Relaxed structures: MgTi2C

In MgTi2C, every Mg atom was replaced by Li, Cd or In. Each began in the structure of MgTi2C, and the atoms and the lattice relaxed within its symmetry.

MgTi2C (R3m), relaxed in rev-vdW-DF2 (VASP):
{"group": "R3m", "cell": {"a": 3.091, "c": 22.228}, "sites": [["C", "3a", 0, 0, 0.8333], ["Mg", "3a", 0, 0, 0], ["Ti", "3a", 0, 0, 0.2172], ["Ti", "3a", 0, 0, 0.4498]]}

MgTi2C (R3m), relaxed in rMS-RPBEl (VASP):
{"group": "R3m", "cell": {"a": 3.111, "c": 22.498}, "sites": [["C", "3a", 0, 0, 0.8333], ["Mg", "3a", 0, 0, 0], ["Ti", "3a", 0, 0, 0.2168], ["Ti", "3a", 0, 0, 0.4502]]}

MgTi2C (R3m), relaxed in r2SCAN+SOC (our DFT code):
{"group": "R3m", "cell": {"a": 3.094, "c": 22.387}, "sites": [["C", "3a", 0, 0, 0.1667], ["Mg", "3a", 0, 0, 0.9999], ["Ti", "3a", 0, 0, 0.5498], ["Ti", "3a", 0, 0, 0.7833]]}

MgTi2C (R3m), relaxed in HSE12 (our DFT code):
{"group": "R3m", "cell": {"a": 3.069, "c": 22.35}, "sites": [["C", "3a", 0, 0, 0.8333], ["Mg", "3a", 0, 0, 0], ["Ti", "3a", 0, 0, 0.2165], ["Ti", "3a", 0, 0, 0.4505]]}

MgTi2C (R3m), relaxed in LDA (SIESTA):
{"group": "R3m", "cell": {"a": 3.05, "c": 21.985}, "sites": [["C", "3a", 0, 0, 0.8334], ["Mg", "3a", 0, 0, 0.0001], ["Ti", "3a", 0, 0, 0.2171], ["Ti", "3a", 0, 0, 0.4498]]}

LiTi2C (R3m), relaxed in PBEsol (our DFT code):
{"group": "R3m", "cell": {"a": 3.029, "c": 22.516}, "sites": [["C", "3a", 0, 0, 0.8336], ["Li", "3a", 0, 0, 0.9996], ["Ti", "3a", 0, 0, 0.2171], ["Ti", "3a", 0, 0, 0.45]]}

LiTi2C (R3m), relaxed in rev-vdW-DF2 (VASP):
{"group": "R3m", "cell": {"a": 3.045, "c": 22.536}, "sites": [["C", "3a", 0, 0, 0.8336], ["Li", "3a", 0, 0, 0.9996], ["Ti", "3a", 0, 0, 0.2176], ["Ti", "3a", 0, 0, 0.4495]]}

LiTi2C (R3m), relaxed in rMS-RPBEl (VASP):
{"group": "R3m", "cell": {"a": 3.065, "c": 22.953}, "sites": [["C", "3a", 0, 0, 0.1664], ["Li", "3a", 0, 0, 0.0002], ["Ti", "3a", 0, 0, 0.5498], ["Ti", "3a", 0, 0, 0.7833]]}

LiTi2C (R3m), relaxed in r2SCAN+SOC (our DFT code):
{"group": "R3m", "cell": {"a": 3.053, "c": 22.782}, "sites": [["C", "3a", 0, 0, 0.1664], ["Li", "3a", 0, 0, 0.0003], ["Ti", "3a", 0, 0, 0.5497], ["Ti", "3a", 0, 0, 0.7832]]}

LiTi2C (R3m), relaxed in HSE06 (our DFT code):
{"group": "R3m", "cell": {"a": 3.032, "c": 22.696}, "sites": [["C", "3a", 0, 0, 0.1664], ["Li", "3a", 0, 0, 0.0004], ["Ti", "3a", 0, 0, 0.5497], ["Ti", "3a", 0, 0, 0.7832]]}

LiTi2C (R3m), relaxed in HSE12 (our DFT code):
{"group": "R3m", "cell": {"a": 3.026, "c": 22.692}, "sites": [["C", "3a", 0, 0, 0.1664], ["Li", "3a", 0, 0, 0.0004], ["Ti", "3a", 0, 0, 0.5498], ["Ti", "3a", 0, 0, 0.7832]]}

LiTi2C (R3m), relaxed in LDA (SIESTA):
{"group": "R3m", "cell": {"a": 3.005, "c": 22.127}, "sites": [["C", "3a", 0, 0, 0.8335], ["Li", "3a", 0, 0, 0.9997], ["Ti", "3a", 0, 0, 0.218], ["Ti", "3a", 0, 0, 0.4491]]}

CdTi2C (R3m), relaxed in PBEsol (our DFT code):
{"group": "R3m", "cell": {"a": 3.063, "c": 21.525}, "sites": [["C", "3a", 0, 0, 0.8329], ["Cd", "3a", 0, 0, 0.0002], ["Ti", "3a", 0, 0, 0.2188], ["Ti", "3a", 0, 0, 0.4484]]}

CdTi2C (R3m), relaxed in rev-vdW-DF2 (VASP):
{"group": "R3m", "cell": {"a": 3.086, "c": 21.628}, "sites": [["C", "3a", 0, 0, 0.1672], ["Cd", "3a", 0, 0, 0.9997], ["Ti", "3a", 0, 0, 0.5517], ["Ti", "3a", 0, 0, 0.7811]]}

CdTi2C (R3m), relaxed in rMS-RPBEl (VASP):
{"group": "R3m", "cell": {"a": 3.099, "c": 21.758}, "sites": [["C", "3a", 0, 0, 0.1672], ["Cd", "3a", 0, 0, 0.9997], ["Ti", "3a", 0, 0, 0.5519], ["Ti", "3a", 0, 0, 0.7809]]}

CdTi2C (R3m), relaxed in r2SCAN+SOC (our DFT code):
{"group": "R3m", "cell": {"a": 3.085, "c": 21.754}, "sites": [["C", "3a", 0, 0, 0.8328], ["Cd", "3a", 0, 0, 0.0003], ["Ti", "3a", 0, 0, 0.2186], ["Ti", "3a", 0, 0, 0.4486]]}

CdTi2C (R3m), relaxed in HSE06 (our DFT code):
{"group": "R3m", "cell": {"a": 3.071, "c": 21.853}, "sites": [["C", "3a", 0, 0, 0.1672], ["Cd", "3a", 0, 0, 0.9998], ["Ti", "3a", 0, 0, 0.5507], ["Ti", "3a", 0, 0, 0.782]]}

CdTi2C (R3m), relaxed in HSE12 (our DFT code):
{"group": "R3m", "cell": {"a": 3.065, "c": 21.847}, "sites": [["C", "3a", 0, 0, 0.8327], ["Cd", "3a", 0, 0, 0.0001], ["Ti", "3a", 0, 0, 0.218], ["Ti", "3a", 0, 0, 0.4494]]}

CdTi2C (R3m), relaxed in LDA (SIESTA):
{"group": "R3m", "cell": {"a": 3.036, "c": 21.236}, "sites": [["C", "3a", 0, 0, 0.8329], ["Cd", "3a", 0, 0, 0.0002], ["Ti", "3a", 0, 0, 0.2195], ["Ti", "3a", 0, 0, 0.4477]]}

InTi2C (R3m), relaxed in rev-vdW-DF2 (VASP):
{"group": "R3m", "cell": {"a": 3.124, "c": 21.232}, "sites": [["C", "3a", 0, 0, 0.8327], ["In", "3a", 0, 0, 0.0004], ["Ti", "3a", 0, 0, 0.2194], ["Ti", "3a", 0, 0, 0.4479]]}

InTi2C (R3m), relaxed in rMS-RPBEl (VASP):
{"group": "R3m", "cell": {"a": 3.136, "c": 21.355}, "sites": [["C", "3a", 0, 0, 0.1673], ["In", "3a", 0, 0, 0.9996], ["Ti", "3a", 0, 0, 0.5522], ["Ti", "3a", 0, 0, 0.7805]]}

InTi2C (R3m), relaxed in r2SCAN+SOC (our DFT code):
{"group": "R3m", "cell": {"a": 3.125, "c": 21.312}, "sites": [["C", "3a", 0, 0, 0.8326], ["In", "3a", 0, 0, 0.0003], ["Ti", "3a", 0, 0, 0.2192], ["Ti", "3a", 0, 0, 0.4481]]}

InTi2C (R3m), relaxed in HSE12 (our DFT code):
{"group": "R3m", "cell": {"a": 3.104, "c": 21.241}, "sites": [["C", "3a", 0, 0, 0.1674], ["In", "3a", 0, 0, 0.9999], ["Ti", "3a", 0, 0, 0.5515], ["Ti", "3a", 0, 0, 0.781]]}

InTi2C (R3m), relaxed in LDA (SIESTA):
{"group": "R3m", "cell": {"a": 3.081, "c": 20.963}, "sites": [["C", "3a", 0, 0, 0.1673], ["In", "3a", 0, 0, 0.9997], ["Ti", "3a", 0, 0, 0.5524], ["Ti", "3a", 0, 0, 0.7804]]}

InTi2C (R3m), held on the lattice of MgTi2C, relaxed in r2SCAN (our DFT code):
{"group": "R3m", "cell": {"a": 3.094, "c": 22.386}, "sites": [["C", "3a", 0, 0, 0.8328], ["In", "3a", 0, 0, 0.0003], ["Ti", "3a", 0, 0, 0.2179], ["Ti", "3a", 0, 0, 0.4494]]}

InTi2C (R3m), held on the lattice of MgTi2C, relaxed in PBEsol (our DFT code):
{"group": "R3m", "cell": {"a": 3.075, "c": 22.194}, "sites": [["C", "3a", 0, 0, 0.8329], ["In", "3a", 0, 0, 0.0003], ["Ti", "3a", 0, 0, 0.2179], ["Ti", "3a", 0, 0, 0.4492]]}

InTi2C (R3m), held on the lattice of MgTi2C, relaxed in rev-vdW-DF2 (VASP):
{"group": "R3m", "cell": {"a": 3.091, "c": 22.23}, "sites": [["C", "3a", 0, 0, 0.8329], ["In", "3a", 0, 0, 0.0003], ["Ti", "3a", 0, 0, 0.2182], ["Ti", "3a", 0, 0, 0.4489]]}

InTi2C (R3m), held on the lattice of MgTi2C, relaxed in rMS-RPBEl (VASP):
{"group": "R3m", "cell": {"a": 3.112, "c": 22.498}, "sites": [["C", "3a", 0, 0, 0.8329], ["In", "3a", 0, 0, 0.0003], ["Ti", "3a", 0, 0, 0.218], ["Ti", "3a", 0, 0, 0.4492]]}

InTi2C (R3m), held on the lattice of MgTi2C, relaxed in r2SCAN+SOC (our DFT code):
{"group": "R3m", "cell": {"a": 3.094, "c": 22.388}, "sites": [["C", "3a", 0, 0, 0.8328], ["In", "3a", 0, 0, 0.0003], ["Ti", "3a", 0, 0, 0.2179], ["Ti", "3a", 0, 0, 0.4494]]}

InTi2C (R3m), held on the lattice of MgTi2C, relaxed in HSE06 (our DFT code):
{"group": "R3m", "cell": {"a": 3.076, "c": 22.359}, "sites": [["C", "3a", 0, 0, 0.1672], ["In", "3a", 0, 0, 0.9999], ["Ti", "3a", 0, 0, 0.5503], ["Ti", "3a", 0, 0, 0.7824]]}

InTi2C (R3m), held on the lattice of MgTi2C, relaxed in HSE12 (our DFT code):
{"group": "R3m", "cell": {"a": 3.069, "c": 22.352}, "sites": [["C", "3a", 0, 0, 0.8328], ["In", "3a", 0, 0, 0.0001], ["Ti", "3a", 0, 0, 0.2176], ["Ti", "3a", 0, 0, 0.4498]]}

InTi2C (R3m), held on the lattice of MgTi2C, relaxed in LDA (SIESTA):
{"group": "R3m", "cell": {"a": 3.05, "c": 21.985}, "sites": [["C", "3a", 0, 0, 0.8329], ["In", "3a", 0, 0, 0.0003], ["Ti", "3a", 0, 0, 0.2184], ["Ti", "3a", 0, 0, 0.4487]]}
